Orthorhombic LiInPb2O6 from first principles

LiInPb2O6 was modelled from LiInSn2O6 (Pmm2; itself made from PbTiO3 by substitution) by replacing Sn by Pb.

The geometry is from PBEsol (VASP, 520 eV cutoff) under symmetry constraints. Single-point runs followed with r2SCAN (VASP). Values from the machine-learned potential MACE-MPA-0 follow a separate relaxation.

Computing times, on virtual CPUs of a shared server
Method | k-points | One run
PBEsol (VASP) | 10×4×7 | 3.9 min on 2 CPUs
r2SCAN (VASP) | 10×4×7 | 7 min on 4 CPUs
MACE-MPA-0 | n/a | under 1 s on 1 CPU
One run is the wall time to compute the 10-atom cell from scratch, at fixed geometry with those k-points, plus any analysis of its bands, orbitals and charges, which differs between methods.

A machine-learned potential finds that this structure, once disturbed, distorts and gains at least 87 meV per atom. Spin-orbit coupling is left out of the properties listed below, though the crystal holds Pb.

Band gap (eV): PBEsol gives 0.00, r2SCAN gives 0.11
Formation energy (eV/atom): PBEsol gives −1.097, MACE-MPA-0 gives −1.172
Volume per atom (Å³): PBEsol gives 15.01, MACE-MPA-0 gives 15.55

It has no band gap in PBEsol, and the states at the Fermi level are mainly O p.

At 0 K, MACE-MPA-0 finds it unstable, with imaginary vibration at the zone centre (down to 63i cm⁻¹).

The crystal is orthorhombic (Pmm2). Its primitive cell in extended XYZ format, in Å:
10
Lattice="3.4804 0 0 0 8.2939 0 0 0 5.2009" pbc="T T T"
Li 0 4.147 3.287
O 1.74 0 3.029
O 0 2.142 3.268
O 1.74 1.319 0.134
O 1.74 4.147 2.282
O 0 6.152 3.268
O 1.74 6.975 0.134
In 0 0 4.477
Pb 1.74 2.001 2.074
Pb 1.74 6.293 2.074